Relaxed structures: MgSn5O6

One point defect at a time was put into MgSn5O6: O vacancy (site 2 of 3); Sn vacancy (site 5 of 5). The perfect cell has 36 atoms. Its lattice was held, and the atoms relaxed.

A neutral O vacancy (site 2 of 3) in MgSn5O6 (Cm), 36-atom cell, relaxed in PBE+D3(BJ):
35
Lattice="3.9236 -2.7157 7.1284 -1.4925 5.4314 7.0249 -5.4161 -8.1472 -0.1036" pbc="T T T"
O -1.482 -4.078 2.366
O -1.455 -1.355 2.352
Sn -5.208 -5.466 2.875
Sn 0.195 -2.733 2.952
Sn -1.782 -5.45 4.125
Sn -1.78 -0.032 4.14
O -5.512 -4.078 4.676
O -0.123 -4.084 4.714
O -0.096 -1.355 4.693
O -0.144 1.343 4.738
Sn -3.832 -2.722 5.245
Sn 1.531 0.018 5.362
Mg 0.063 -2.704 6.169
Mg 0.005 2.711 6.203
O -4.224 -1.374 6.969
O 1.156 -6.794 7.117
O 1.184 -4.065 7.119
O 1.174 -1.316 7.119
O 1.158 1.419 7.139
Sn -2.591 -5.39 7.66
Sn -2.607 0 7.68
Sn 2.816 -2.7 7.782
Sn -4.657 -2.788 8.619
Sn 0.761 -5.424 8.814
Sn 0.788 0.031 8.843
O -2.909 -6.778 9.387
O -2.962 -4.073 9.386
O -3.009 -1.365 9.366
O 2.44 -1.365 9.514
Sn -1.302 -2.695 9.933
Sn -3.234 -5.431 11.168
O -1.544 -4.093 11.671
O -1.598 -1.36 11.69
Sn 0.041 0.005 12.387
Mg -1.422 -2.726 13.145

A neutral Sn vacancy (site 5 of 5) in MgSn5O6 (Cm), 36-atom cell, relaxed in PBE+D3(BJ):
35
Lattice="3.9236 -2.7157 7.1284 -1.4925 5.4314 7.0249 -5.4161 -8.1472 -0.1036" pbc="T T T"
O -1.48 -4.133 2.255
O -1.47 -1.494 2.398
Sn 0.161 -2.732 2.886
Sn -5.218 -5.419 3
Sn -1.692 -0.038 3.958
Sn -1.81 -5.385 4.053
O -0.17 -4.051 4.582
O 0 -1.353 4.571
O -5.63 -4.08 4.741
O -0.097 1.321 4.833
Sn -3.935 -2.723 5.272
Sn 1.529 -0.001 5.433
Mg 0.244 -2.71 6.102
Mg 0.092 2.692 6.284
O 1.105 -4.237 6.94
O -4.175 1.308 6.938
O -4.314 -1.384 7.024
O -4.107 -6.737 7.119
O -4.211 -4.033 7.051
O 0.931 -1.177 7.078
Sn -2.599 -0.05 7.604
Sn -2.538 -5.378 7.715
Sn 0.87 -5.357 8.682
Sn -4.657 -2.71 8.747
Sn 0.918 -0.056 8.823
O -2.855 -6.72 9.436
O -2.982 -4.046 9.426
O -2.967 -1.379 9.376
O 2.54 -1.226 9.6
Sn -1.327 -2.709 10.036
Sn -3.304 -5.444 11.16
O -1.672 -4.093 11.757
O -1.718 -1.342 11.753
Sn -0.026 -0.026 12.307
Mg -1.475 -2.714 13.199
